Relaxed structures from a DFT study of Ge on Li's site in LiNbO3 (R3c)

They can include metastable forms and reference structures, such as a clean host or a free molecule. Learned potentials proposed many of the starting structures, and made any amorphous part.

A periodic cell (GeLi15Nb16O48, charge +1), relaxed in r2SCAN:
80
Lattice="-5.1376 -8.8986 0 -10.2753 0 0 -5.1376 -2.9662 -9.2559" pbc="T T T"
Li -12.825 -7.383 -9.23
Li -7.737 -7.411 -9.223
Li -10.258 -2.994 -9.231
Nb -17.883 -10.364 -8.55
Nb -12.905 -10.298 -8.551
Nb -15.449 -6.024 -8.551
Nb -10.272 -5.933 -8.52
O -6.69 -2.809 -7.757
O -9.359 -10.594 -7.743
O -14.551 -10.539 -7.654
O -9.281 -7.306 -7.658
O -11.96 -6.111 -7.661
O -14.77 -4.388 -7.749
O -9.584 -4.385 -7.657
O -17.264 -8.823 -7.647
O -12.156 -8.825 -7.639
O -14.426 -7.33 -7.646
O -6.83 -6.114 -7.644
O -11.842 -2.855 -7.643
Li -10.255 -8.909 -6.966
Li -12.856 -4.459 -6.965
Li -7.703 -4.429 -6.971
Li -15.412 -8.899 -6.856
Nb -12.849 -7.405 -6.214
Nb -7.704 -7.42 -6.213
Nb -10.269 -2.96 -6.218
Nb -5.133 -2.963 -6.227
O -10.957 -10.315 -5.398
O -8.695 -8.802 -5.371
O -13.556 -5.862 -5.369
O -6.135 -4.325 -5.393
O -13.733 -3.147 -5.387
O -8.58 -3.124 -5.365
O -16.087 -10.329 -5.327
O -13.834 -8.767 -5.326
O -16.316 -7.595 -5.319
O -11.164 -7.577 -5.338
O -8.402 -5.872 -5.346
O -11.263 -4.337 -5.347
Li -12.837 -10.369 -4.634
Li -10.273 -5.926 -4.632
Li -5.148 -5.931 -4.628
Li -12.833 -1.485 -4.631
Nb -15.407 -8.897 -3.882
Nb -10.279 -8.876 -3.948
Nb -12.819 -4.453 -3.945
Nb -7.723 -4.46 -3.948
O -11.935 -9.092 -3.074
O -6.71 -5.787 -3.069
O -4.254 -4.602 -3.066
O -12.178 -2.914 -3.066
O -6.995 -2.909 -3.069
O -4.161 -1.384 -3.066
O -6.802 -9.089 -3
O -14.738 -7.36 -2.994
O -9.564 -7.365 -3.043
O -11.869 -5.83 -3.043
O -9.391 -4.604 -3.046
O -9.28 -1.353 -2.996
Li -12.846 -7.447 -2.295
Li -7.671 -7.404 -2.302
Li -5.138 -2.966 -2.31
Li -10.299 -2.945 -2.299
Nb -10.272 -5.935 -1.644
Nb -5.105 -5.834 -1.644
Nb -7.636 -1.557 -1.644
Nb -2.669 -1.499 -1.643
O -13.35 -8.832 -0.755
O -6.226 -7.148 -0.752
O -8.376 -8.851 -0.716
O -11.224 -7.291 -0.714
O -13.758 -6.119 -0.708
O -8.622 -6.067 -0.711
O -10.974 -4.436 -0.706
O -5.838 -4.349 -0.728
O -3.587 -2.881 -0.727
O -8.695 -2.82 -0.71
O -11.25 -1.816 -0.748
O -5.984 -1.674 -0.728
Ge -15.418 -8.902 -0.092

A periodic cell (GeLi15Nb16O48, charge +2, atomic moments summing to 0.9 μB), relaxed in r2SCAN:
80
Lattice="-5.1376 -8.8986 0 -10.2753 0 0 -5.1376 -2.9662 -9.2559" pbc="T T T"
Li -7.752 -7.398 -9.238
Ge -5.134 -2.967 -9.097
Nb -17.838 -10.37 -8.597
Nb -12.93 -10.272 -8.58
Nb -15.432 -6.086 -8.628
Nb -10.274 -5.924 -8.529
O -9.441 -10.643 -7.801
O -14.807 -4.277 -7.786
O -6.619 -2.833 -7.811
O -12.152 -8.831 -7.663
O -9.279 -7.299 -7.68
O -11.96 -6.119 -7.673
O -6.824 -6.104 -7.653
O -9.585 -4.382 -7.666
O -11.837 -2.869 -7.661
O -14.509 -10.553 -7.645
O -17.319 -8.873 -7.618
O -14.422 -7.301 -7.644
Li -10.25 -8.915 -7.001
Li -12.875 -4.456 -7.019
Li -7.689 -4.431 -7.007
Li -15.418 -8.9 -6.828
Nb -12.838 -7.389 -6.206
Nb -7.703 -7.386 -6.248
Nb -10.266 -2.991 -6.205
Nb -5.119 -2.972 -6.147
O -16.078 -10.335 -5.363
O -10.999 -10.332 -5.354
O -13.839 -8.762 -5.363
O -16.312 -7.61 -5.36
O -13.533 -5.836 -5.366
O -8.57 -3.157 -5.368
O -8.735 -8.751 -5.34
O -11.174 -7.581 -5.323
O -8.413 -5.871 -5.322
O -11.258 -4.346 -5.32
O -6.098 -4.346 -5.328
O -13.71 -3.105 -5.333
Li -7.677 -10.312 -4.65
Li -10.272 -5.941 -4.663
Li -12.893 -10.381 -4.641
Li -15.386 -5.98 -4.638
Nb -10.284 -8.902 -3.958
Nb -15.409 -8.892 -3.919
Nb -7.7 -4.508 -3.949
Nb -12.805 -4.422 -3.915
O -6.825 -9.089 -3.069
O -14.723 -7.345 -3.06
O -9.279 -1.362 -3.064
O -11.958 -9.063 -3.004
O -9.617 -7.386 -2.99
O -11.854 -5.812 -3.025
O -6.719 -5.832 -3.002
O -9.388 -4.63 -3.015
O -4.228 -4.631 -3.019
O -12.132 -2.914 -2.995
O -7.062 -2.934 -2.984
O -4.143 -1.369 -3.027
Li -7.696 -7.451 -2.365
Li -12.861 -7.414 -2.349
Li -5.144 -2.97 -2.295
Li -10.236 -2.939 -2.344
Nb -10.245 -5.924 -1.715
Nb -7.664 -1.534 -1.687
Nb -5.08 -5.89 -1.645
Nb -2.637 -1.45 -1.644
O -13.741 -8.874 -0.682
O -8.39 -8.821 -0.736
O -5.989 -7.448 -0.696
O -11.306 -7.305 -0.718
O -13.737 -6.117 -0.722
O -8.556 -6.11 -0.738
O -10.991 -4.366 -0.724
O -5.808 -4.415 -0.717
O -8.732 -2.796 -0.698
O -3.546 -2.821 -0.718
O -6.041 -1.669 -0.712
O -11.121 -1.45 -0.695
Li -7.669 -4.386 -0.01
Li -5.13 -0.044 0

A periodic cell (GeLi37Nb38O114, charge +3), relaxed in r2SCAN:
190
Lattice="7.7065 10.3818 4.6279 12.8441 -1.4831 -4.6279 -5.1376 11.8649 -4.6279" pbc="T T T"
Ge 7.707 10.381 -9.135
O 8.331 9.04 -7.855
O 6.234 10.512 -7.856
O 8.556 11.593 -7.856
Li 5.142 8.916 -6.988
Li 10.259 8.893 -6.987
Li 7.72 13.336 -6.988
Nb 10.301 5.936 -6.232
Nb 2.561 10.357 -6.232
Nb 7.707 10.381 -6.19
Nb 10.259 14.85 -6.232
O 12.16 2.981 -5.36
O 9.275 4.581 -5.369
O 6.805 5.741 -5.373
O 11.958 5.746 -5.356
O 4.451 7.476 -5.379
O 9.584 7.491 -5.403
O 1.566 9.019 -5.356
O 6.721 9.001 -5.407
O 11.852 9.015 -5.379
O -0.928 10.227 -5.36
O 4.265 10.202 -5.403
O 9.396 10.219 -5.408
O 1.899 11.924 -5.37
O 7.005 11.926 -5.407
O 12.177 11.921 -5.373
O 4.138 13.483 -5.374
O 9.272 13.453 -5.403
O 11.946 14.641 -5.37
O 6.818 14.655 -5.38
O 9.597 16.382 -5.356
O 11.889 17.938 -5.36
Li 10.279 3.006 -4.651
Li 0.033 11.843 -4.651
Li 2.564 7.411 -4.625
Li 7.708 7.404 -4.633
Li 12.851 7.413 -4.625
Li 5.127 11.87 -4.633
Li 10.286 11.872 -4.633
Li 7.705 16.322 -4.625
Li 12.809 16.297 -4.65
Nb 10.179 0.101 -3.995
Nb -2.432 13.381 -3.995
Nb 15.373 17.662 -3.995
Nb 12.856 4.444 -3.918
Nb 7.724 4.451 -3.937
Nb -0.011 8.89 -3.918
Nb 5.119 8.895 -3.934
Nb 10.287 8.884 -3.934
Nb 2.562 13.331 -3.937
Nb 7.713 13.365 -3.934
Nb 12.833 13.361 -3.937
Nb 10.273 17.81 -3.918
O 5.814 1.535 -3.057
O 10.975 1.539 -3.071
O 3.553 3.086 -3.065
O 8.703 3.079 -3.069
O 13.859 3.07 -3.067
O 11.169 4.262 -3.065
O 3.245 5.988 -3.056
O 8.39 5.984 -3.061
O 6.132 7.542 -3.075
O 11.277 7.532 -3.057
O -1.702 8.711 -3.067
O 3.453 8.716 -3.057
O 8.6 8.717 -3.078
O 13.742 8.715 -3.056
O 0.676 10.443 -3.065
O 5.817 10.44 -3.078
O 10.953 10.438 -3.075
O 16.102 10.433 -3.065
O -1.585 11.973 -3.071
O 3.557 11.99 -3.061
O 8.702 11.989 -3.079
O 0.884 13.171 -3.069
O 6.034 13.165 -3.075
O 11.173 13.173 -3.061
O 16.314 13.166 -3.057
O 8.39 14.898 -3.057
O 13.533 14.896 -3.069
O 0.992 16.444 -3.057
O 6.133 16.443 -3.056
O 11.275 16.44 -3.065
O 3.465 17.627 -3.065
O 13.73 17.633 -3.071
O 10.964 19.365 -3.067
O 8.617 -0.159 -3.036
O 6.022 4.258 -3.047
O 13.531 5.978 -3.046
O 0.98 7.54 -3.046
O 13.852 11.985 -3.048
O -1.876 14.864 -3.036
O 3.246 14.902 -3.048
O 16.38 16.44 -3.036
O 8.608 17.629 -3.046
Li 7.687 1.499 -2.291
Li 0 5.944 -2.324
Li 10.28 5.936 -2.328
Li 15.404 5.927 -2.324
Li 5.142 5.951 -2.321
Li 2.57 10.377 -2.328
Li 7.707 10.382 -2.337
Li 12.826 10.376 -2.321
Li 0.024 14.84 -2.292
Li 5.152 14.818 -2.321
Li 10.271 14.833 -2.328
Li 15.409 14.806 -2.291
Li 7.717 19.275 -2.324
Nb 0.055 3.014 -1.678
Nb 5.154 3.007 -1.655
Nb 17.913 7.438 -1.678
Nb 15.37 11.858 -1.655
Nb 2.597 16.279 -1.655
Nb 5.153 20.691 -1.678
Nb 10.283 2.966 -1.621
Nb 2.567 7.408 -1.61
Nb 7.703 7.421 -1.628
Nb 12.851 7.417 -1.61
Nb -0.003 11.858 -1.621
Nb 5.145 11.864 -1.628
Nb 10.272 11.858 -1.628
Nb 7.702 16.319 -1.61
Nb 12.841 16.32 -1.621
O 4.098 1.557 -0.788
O 1.684 2.782 -0.756
O 1.559 6.045 -0.751
O 9.381 7.233 -0.751
O 14.537 7.226 -0.751
O 7.02 8.961 -0.764
O 17.301 8.966 -0.756
O 4.143 10.507 -0.751
O 9.281 10.497 -0.764
O 6.82 11.688 -0.764
O 17.154 11.67 -0.788
O 9.598 13.406 -0.751
O 1.868 17.919 -0.787
O 7.025 17.874 -0.751
O 4.136 19.398 -0.755
O 6.79 2.782 -0.743
O 4.444 4.488 -0.729
O 9.59 4.51 -0.741
O 6.697 6.063 -0.749
O 11.856 6.057 -0.737
O 4.24 7.236 -0.729
O 1.888 8.951 -0.737
O 12.166 8.952 -0.728
O 14.443 10.503 -0.729
O 1.681 11.688 -0.741
O 11.952 11.668 -0.749
O 4.472 13.416 -0.749
O 14.748 13.388 -0.742
O 11.851 14.948 -0.741
O 1.583 14.976 -0.742
O 6.716 14.958 -0.728
O 9.378 16.138 -0.737
O 4.234 16.156 -0.729
Li 2.559 4.482 -0.002
Li 7.688 4.458 -0.023
Li 5.147 8.914 -0.043
Li 10.258 8.899 -0.043
Li 15.39 8.874 -0.001
Li 7.715 13.333 -0.043
Li 12.847 13.328 -0.023
Li 2.586 13.36 -0.023
Li 5.171 17.79 -0.001
Nb 5.145 5.945 0.705
Nb 10.265 5.904 0.667
Nb 2.55 10.404 0.667
Nb 7.706 10.381 0.675
Nb 12.829 10.381 0.705
Nb 5.145 14.817 0.706
Nb 10.304 14.836 0.667
O 8.696 9.011 1.538
O 6.025 10.211 1.538
O 8.4 11.924 1.538
O 3.465 5.742 1.58
O 5.84 7.478 1.599
O 10.949 7.477 1.58
O 3.571 9.026 1.58
O 13.846 9.029 1.579
O 11.154 10.217 1.6
O 6.126 13.45 1.599
O 8.6 14.642 1.58
O 5.809 16.375 1.579
Li 7.726 7.417 2.232
Li 5.129 11.848 2.233
Li 10.266 11.88 2.232
O 6.876 8.931 3.893
O 9.379 10.387 3.894
O 6.867 11.826 3.893

A periodic cell (GeLi37Nb38O114, charge +1), relaxed in r2SCAN:
190
Lattice="7.7065 10.3818 4.6279 12.8441 -1.4831 -4.6279 -5.1376 11.8649 -4.6279" pbc="T T T"
O 8.338 8.962 -7.762
O 6.162 10.543 -7.767
O 8.619 11.641 -7.76
Li 5.138 8.914 -6.965
Li 10.261 8.891 -6.964
Li 7.72 13.34 -6.964
Nb 10.288 5.937 -6.229
Nb 2.566 10.367 -6.229
Nb 7.706 10.382 -6.223
Nb 10.264 14.839 -6.229
O 12.159 3.09 -5.372
O 9.284 4.579 -5.351
O 6.81 5.762 -5.36
O 11.956 5.78 -5.35
O 4.448 7.467 -5.352
O 9.579 7.489 -5.384
O 6.712 9.016 -5.393
O 11.858 9.018 -5.352
O -0.835 10.171 -5.373
O 4.264 10.207 -5.385
O 9.385 10.206 -5.391
O 1.891 11.917 -5.351
O 7.019 11.924 -5.392
O 12.156 11.916 -5.359
O 4.152 13.469 -5.36
O 9.274 13.452 -5.384
O 6.81 14.661 -5.352
O 11.943 14.651 -5.351
O 11.794 17.884 -5.372
O 1.595 9.003 -5.349
O 9.567 16.364 -5.35
Li 10.278 3.002 -4.625
Li 2.568 7.405 -4.611
Li 7.703 7.419 -4.618
Li 12.852 7.421 -4.611
Li 0.027 11.845 -4.625
Li 5.14 11.866 -4.618
Li 10.273 11.862 -4.618
Li 7.697 16.32 -4.611
Li 12.812 16.301 -4.624
Nb 10.202 0.088 -3.936
Nb 7.718 4.461 -3.922
Nb 12.843 4.456 -3.911
Nb 0.005 8.894 -3.91
Nb 5.128 8.904 -3.923
Nb 10.273 8.889 -3.922
Nb 2.571 13.331 -3.922
Nb -2.462 13.365 -3.934
Nb 7.713 13.352 -3.922
Nb 12.826 13.354 -3.922
Nb 15.372 17.692 -3.935
Nb 10.267 17.793 -3.91
O 5.82 1.549 -3.053
O 13.838 3.083 -3.051
O 6.025 4.286 -3.054
O 3.255 5.988 -3.05
O 6.135 7.549 -3.054
O -1.683 8.722 -3.051
O 8.593 8.727 -3.053
O 13.735 8.726 -3.051
O 5.828 10.441 -3.053
O 10.945 10.438 -3.054
O 8.695 11.979 -3.053
O 13.825 11.976 -3.054
O 6.036 13.16 -3.054
O 16.298 13.167 -3.052
O 3.265 14.885 -3.054
O 0.998 16.432 -3.053
O 6.125 16.433 -3.051
O 10.961 19.342 -3.051
O 8.567 -0.157 -3.037
O 10.959 1.567 -3.034
O 3.549 3.081 -3.036
O 8.696 3.096 -3.041
O 11.168 4.283 -3.035
O 8.393 5.999 -3.047
O 13.53 6.003 -3.047
O 1.001 7.527 -3.047
O 11.261 7.536 -3.047
O 3.462 8.727 -3.047
O 0.692 10.433 -3.034
O 16.107 10.433 -3.036
O -1.554 11.972 -3.033
O 3.566 11.979 -3.048
O 0.9 13.167 -3.041
O 11.157 13.17 -3.047
O -1.853 14.906 -3.037
O 8.393 14.884 -3.047
O 13.52 14.882 -3.041
O 11.257 16.431 -3.035
O 16.402 16.397 -3.037
O 3.46 17.634 -3.036
O 8.585 17.616 -3.047
O 13.713 17.606 -3.033
Li 7.693 1.496 -2.292
Li 10.272 5.942 -2.304
Li 15.38 5.913 -2.309
Li -0.002 5.97 -2.309
Li 5.14 5.953 -2.309
Li 2.577 10.379 -2.304
Li 7.705 10.382 -2.294
Li 12.824 10.375 -2.309
Li 0.016 14.836 -2.293
Li 5.152 14.818 -2.309
Li 10.267 14.825 -2.304
Li 15.408 14.814 -2.291
Li 7.738 19.263 -2.309
Nb 0.028 3.066 -1.653
Nb 17.877 7.391 -1.653
Nb 5.209 20.689 -1.652
Nb 5.169 2.997 -1.625
Nb 10.276 2.971 -1.597
Nb 2.566 7.417 -1.601
Nb 7.704 7.425 -1.601
Nb 12.843 7.413 -1.601
Nb 0.002 11.86 -1.597
Nb 5.146 11.862 -1.601
Nb 10.267 11.859 -1.601
Nb 15.368 11.877 -1.626
Nb 2.579 16.271 -1.626
Nb 7.708 16.314 -1.601
Nb 12.838 16.313 -1.596
O 2.088 0.064 -0.754
O 19.451 10.673 -0.756
O 1.578 20.413 -0.752
O 4.197 1.631 -0.706
O 1.654 2.777 -0.718
O 6.831 2.795 -0.741
O 4.447 4.516 -0.742
O 9.579 4.521 -0.726
O 1.581 6.057 -0.725
O 6.713 6.056 -0.739
O 11.846 6.052 -0.737
O 4.248 7.236 -0.743
O 9.381 7.248 -0.727
O 14.514 7.241 -0.725
O 17.316 8.944 -0.719
O 1.885 8.962 -0.738
O 7.024 8.961 -0.718
O 12.16 8.961 -0.743
O 4.154 10.498 -0.727
O 9.278 10.502 -0.718
O 14.416 10.493 -0.742
O 1.693 11.691 -0.726
O 6.816 11.684 -0.719
O 11.949 11.686 -0.739
O 17.039 11.721 -0.706
O 4.455 13.405 -0.739
O 9.582 13.4 -0.727
O 14.715 13.418 -0.74
O 1.571 14.935 -0.741
O 6.709 14.95 -0.743
O 11.845 14.935 -0.726
O 4.254 16.139 -0.742
O 9.386 16.133 -0.738
O 1.881 17.798 -0.708
O 7.022 17.849 -0.725
O 4.145 19.426 -0.718
Li 2.564 4.46 0.015
Li 7.697 4.455 0.005
Li 5.139 8.889 -0.013
Li 10.283 8.906 -0.013
Li 15.404 8.89 0.015
Li 12.843 13.338 0.006
Li 2.577 13.354 0.005
Li 7.695 13.352 -0.014
Li 5.148 17.797 0.014
Nb 5.128 5.923 0.701
Nb 10.26 5.909 0.696
Nb 2.553 10.406 0.695
Nb 7.705 10.382 0.73
Nb 12.856 10.38 0.7
Nb 5.131 14.843 0.7
Nb 10.301 14.831 0.696
O 3.453 5.752 1.585
O 5.803 7.472 1.558
O 10.988 7.466 1.567
O 3.538 8.997 1.566
O 8.701 9.031 1.62
O 13.843 9.015 1.585
O 6.037 10.196 1.621
O 11.177 10.189 1.556
O 8.378 11.92 1.62
O 6.137 13.485 1.556
O 8.589 14.683 1.567
O 5.821 16.38 1.585
Li 7.674 7.423 2.316
Li 10.285 11.835 2.317
Li 5.158 11.889 2.315
Ge 7.699 10.379 4.545

A periodic cell (GeLi37Nb38O114, charge +2, atomic moments summing to 0.9 μB), relaxed in r2SCAN:
190
Lattice="7.7065 10.3818 4.6279 12.8441 -1.4831 -4.6279 -5.1376 11.8649 -4.6279" pbc="T T T"
Ge 7.705 10.38 -9.114
O 8.312 9.067 -7.812
O 6.219 10.52 -7.844
O 8.552 11.615 -7.834
Li 5.155 8.909 -7.003
Li 10.242 8.892 -7.003
Li 7.717 13.324 -6.988
Nb 10.3 5.93 -6.229
Nb 2.561 10.348 -6.233
Nb 7.715 10.364 -6.175
Nb 10.262 14.841 -6.231
O 12.161 2.985 -5.364
O 9.287 4.571 -5.357
O 6.815 5.738 -5.361
O 11.962 5.74 -5.356
O 4.442 7.481 -5.36
O 9.586 7.483 -5.395
O 1.575 9.005 -5.353
O 6.723 8.997 -5.381
O 11.856 9.007 -5.373
O -0.899 10.203 -5.354
O 4.263 10.2 -5.397
O 9.405 10.218 -5.388
O 1.893 11.91 -5.371
O 7.003 11.925 -5.41
O 12.169 11.911 -5.377
O 9.274 13.449 -5.398
O 4.135 13.466 -5.374
O 11.944 14.644 -5.364
O 6.815 14.653 -5.373
O 9.594 16.377 -5.359
O 11.884 17.933 -5.363
Li 10.294 3 -4.65
Li 2.562 7.406 -4.62
Li 7.713 7.393 -4.621
Li 12.851 7.404 -4.623
Li 0.027 11.837 -4.65
Li 5.131 11.863 -4.637
Li 10.291 11.872 -4.627
Li 7.707 16.312 -4.624
Li 12.816 16.311 -4.631
Nb 10.177 0.098 -3.993
Nb -2.446 13.372 -3.99
Nb 15.421 17.636 -4.023
Nb 7.726 4.446 -3.933
Nb 12.855 4.436 -3.92
Nb -0.01 8.889 -3.917
Nb 5.115 8.89 -3.926
Nb 10.292 8.88 -3.929
Nb 2.564 13.32 -3.937
Nb 7.712 13.355 -3.936
Nb 12.854 13.36 -3.945
Nb 10.27 17.801 -3.919
O 5.822 1.54 -3.051
O 10.973 1.538 -3.075
O 3.564 3.088 -3.073
O 8.699 3.069 -3.065
O 13.853 3.066 -3.062
O 11.167 4.256 -3.062
O 3.251 5.991 -3.052
O 8.393 5.984 -3.057
O 6.13 7.539 -3.063
O 11.277 7.522 -3.055
O -1.695 8.706 -3.055
O 8.606 8.712 -3.072
O 13.742 8.717 -3.056
O 0.683 10.432 -3.054
O 5.819 10.438 -3.074
O 10.964 10.427 -3.068
O 16.108 10.428 -3.064
O -1.587 11.966 -3.07
O 3.557 11.976 -3.057
O 8.704 11.979 -3.079
O 0.879 13.157 -3.073
O 6.033 13.161 -3.073
O 11.181 13.158 -3.07
O 16.316 13.165 -3.058
O 8.401 14.882 -3.058
O 13.539 14.881 -3.058
O 0.984 16.429 -3.063
O 6.143 16.414 -3.061
O 11.27 16.437 -3.068
O 3.452 17.601 -3.054
O 10.964 19.358 -3.068
O 8.611 -0.163 -3.039
O 6.027 4.259 -3.045
O 13.528 5.97 -3.04
O 0.989 7.534 -3.043
O 3.451 8.721 -3.044
O 13.855 11.976 -3.047
O -1.88 14.865 -3.036
O 3.246 14.875 -3.044
O 16.393 16.409 -3.024
O 8.603 17.624 -3.044
O 13.728 17.625 -3.048
Li 7.688 1.487 -2.289
Li 0.009 5.933 -2.324
Li 5.144 5.943 -2.316
Li 10.278 5.925 -2.321
Li 15.407 5.924 -2.317
Li 2.568 10.376 -2.32
Li 7.709 10.375 -2.332
Li 12.839 10.371 -2.33
Li 0.022 14.828 -2.293
Li 5.148 14.812 -2.322
Li 10.291 14.826 -2.328
Li 15.416 14.807 -2.298
Li 7.707 19.269 -2.315
Nb 0.066 3.014 -1.684
Nb 5.156 2.992 -1.657
Nb 17.921 7.432 -1.673
Nb 15.378 11.858 -1.656
Nb 2.598 16.289 -1.667
Nb 5.18 20.725 -1.685
Nb 10.279 2.958 -1.619
Nb 2.566 7.407 -1.607
Nb 7.708 7.417 -1.62
Nb 12.857 7.411 -1.614
Nb -0.004 11.853 -1.62
Nb 5.149 11.858 -1.626
Nb 10.279 11.86 -1.633
Nb 7.699 16.309 -1.613
Nb 12.872 16.362 -1.643
O 4.094 1.554 -0.786
O 1.689 2.798 -0.753
O 14.539 7.225 -0.752
O 7.024 8.961 -0.763
O 17.296 8.965 -0.76
O 9.285 10.498 -0.761
O 6.823 11.687 -0.763
O 11.958 11.671 -0.751
O 17.153 11.673 -0.791
O 9.603 13.402 -0.756
O 11.852 14.967 -0.753
O 1.846 17.893 -0.777
O 1.652 0.035 -0.714
O 6.79 2.775 -0.737
O 4.45 4.487 -0.731
O 9.573 4.488 -0.743
O 1.565 6.042 -0.744
O 6.703 6.058 -0.744
O 11.859 6.061 -0.72
O 4.241 7.234 -0.726
O 9.382 7.222 -0.744
O 1.885 8.948 -0.733
O 12.167 8.945 -0.723
O 4.145 10.502 -0.747
O 14.451 10.502 -0.732
O 1.681 11.688 -0.739
O 4.468 13.407 -0.749
O 14.751 13.387 -0.744
O 6.717 14.946 -0.73
O 1.569 14.959 -0.748
O 4.231 16.147 -0.726
O 9.377 16.135 -0.74
O 7.025 17.851 -0.736
O 4.106 19.443 -0.678
Li 2.58 13.362 -0.056
Li 7.689 4.447 -0.014
Li 2.57 4.474 0.003
Li 5.15 8.907 -0.033
Li 10.271 8.894 -0.027
Li 15.397 8.865 -0.004
Li 7.728 13.331 -0.038
Li 12.84 13.35 -0.038
Li 5.159 17.801 -0.005
Nb 10.327 14.844 0.649
Nb 5.143 5.939 0.706
Nb 10.279 5.89 0.668
Nb 2.556 10.399 0.671
Nb 7.712 10.375 0.675
Nb 12.837 10.379 0.694
Nb 5.15 14.817 0.704
O 8.7 9.012 1.546
O 6.026 10.205 1.537
O 8.399 11.923 1.54
O 3.463 5.742 1.58
O 10.909 7.429 1.638
O 5.842 7.474 1.601
O 3.569 9.022 1.583
O 13.843 9.021 1.579
O 11.16 10.219 1.594
O 6.128 13.449 1.598
O 8.615 14.635 1.572
O 5.819 16.366 1.585
Li 7.75 7.41 2.246
Li 5.14 11.843 2.231
Li 10.272 11.88 2.229
O 6.86 8.936 3.908
O 6.867 11.833 3.903

A periodic cell (GeLi15Nb16O48, charge +3), relaxed in HSE06:
80
Lattice="-5.1376 -8.8986 0 -10.2753 0 0 -5.1376 -2.9662 -9.2559" pbc="T T T"
Ge -5.135 -2.964 -9.11
Nb -17.858 -10.351 -8.571
Nb -12.922 -10.287 -8.569
Nb -15.448 -6.045 -8.566
Nb -10.272 -5.928 -8.525
O -9.395 -10.686 -7.812
O -14.822 -4.316 -7.812
O -6.598 -2.799 -7.81
O -12.21 -8.849 -7.668
O -9.259 -7.236 -7.665
O -11.915 -6.164 -7.669
O -6.783 -6.152 -7.675
O -9.651 -4.4 -7.663
O -11.829 -2.793 -7.67
O -14.45 -10.596 -7.636
O -17.357 -8.882 -7.632
O -14.427 -7.22 -7.633
Li -10.264 -8.902 -7.016
Li -12.843 -4.453 -7.017
Li -7.707 -4.443 -7.017
Li -15.41 -8.899 -6.845
Nb -12.827 -7.388 -6.195
Nb -7.735 -7.411 -6.196
Nb -10.264 -2.989 -6.196
Nb -5.138 -2.963 -6.147
O -16.029 -10.348 -5.364
O -13.851 -8.706 -5.365
O -8.739 -8.731 -5.354
O -16.363 -7.638 -5.357
O -13.47 -5.865 -5.351
O -10.935 -10.345 -5.343
O -11.207 -7.62 -5.308
O -8.346 -5.888 -5.316
O -11.277 -4.285 -5.317
O -6.121 -4.296 -5.337
O -13.769 -3.151 -5.334
O -8.624 -3.199 -5.343
Li -12.892 -10.375 -4.668
Li -17.952 -10.334 -4.668
Li -15.385 -5.976 -4.666
Li -10.273 -5.929 -4.683
Nb -15.408 -8.894 -3.922
Nb -10.308 -8.876 -3.907
Nb -7.701 -4.487 -3.908
Nb -12.806 -4.421 -3.909
O -6.784 -9.121 -3.07
O -14.776 -7.362 -3.065
O -9.262 -1.317 -3.066
O -11.914 -9.102 -2.999
O -9.656 -7.37 -3.006
O -6.715 -5.768 -2.99
O -11.828 -5.745 -3.006
O -9.337 -4.684 -3.007
O -4.188 -4.677 -3.013
O -12.194 -2.929 -2.995
O -7.086 -2.933 -3.013
O -4.132 -1.292 -3.012
Li -12.872 -7.414 -2.39
Li -7.687 -7.446 -2.388
Li -10.254 -2.938 -2.393
Li -5.133 -2.963 -2.321
Nb -10.276 -5.926 -1.656
Nb -5.062 -5.894 -1.642
Nb -7.716 -1.563 -1.643
Nb -2.635 -1.43 -1.642
O -13.723 -8.915 -0.688
O -8.347 -8.825 -0.743
O -5.966 -7.427 -0.687
O -11.303 -7.26 -0.735
O -13.751 -6.152 -0.733
O -8.616 -6.155 -0.725
O -10.911 -4.377 -0.732
O -5.744 -4.445 -0.713
O -8.732 -2.813 -0.741
O -3.558 -2.749 -0.717
O -6.12 -1.7 -0.707
O -11.137 -1.451 -0.684
Li -7.651 -4.41 -0.019
Li -2.625 -4.416 -0.015
Li -5.132 -0.059 -0.019
